Relaxed structures: AgAuO

A uniaxial stress strained AgAuO along [100]. Positive strain is tensile. Indices refer to the conventional cell of the ordered crystal (Cmme). The atoms and the rest of the lattice relaxed, so that the only stress is the imposed one.

AgAuO (Cmme), +0.8% uniaxial strain along [100], relaxed in PBEsol:
{"group": "Cmme", "cell": {"a": 6.408, "b": 7.592, "c": 4.224}, "sites": [["Ag", "4c", 0, 0, 0], ["Au", "4f", 0.25, 0.25, 0.5], ["O", "4g", 0, 0.25, 0.782]]}

AgAuO (Cmme), +1.6% uniaxial strain along [100], relaxed in PBEsol:
{"group": "Cmme", "cell": {"a": 6.459, "b": 7.577, "c": 4.203}, "sites": [["Ag", "4c", 0, 0, 0], ["Au", "4f", 0.25, 0.25, 0.5], ["O", "4g", 0, 0.25, 0.7793]]}

AgAuO (Cmme), +2.4% uniaxial strain along [100], relaxed in PBEsol:
{"group": "Cmme", "cell": {"a": 6.51, "b": 7.567, "c": 4.179}, "sites": [["Ag", "4c", 0, 0, 0], ["Au", "4f", 0.25, 0.25, 0.5], ["O", "4g", 0, 0.25, 0.7767]]}

AgAuO (Cmme), +2.4% uniaxial strain along [100], other dimensions held, relaxed in PBEsol:
{"group": "Cmme", "cell": {"a": 6.51, "b": 7.607, "c": 4.244}, "sites": [["Ag", "4c", 0, 0, 0], ["Au", "4f", 0.25, 0.25, 0.5], ["O", "4g", 0, 0.25, 0.7751]]}
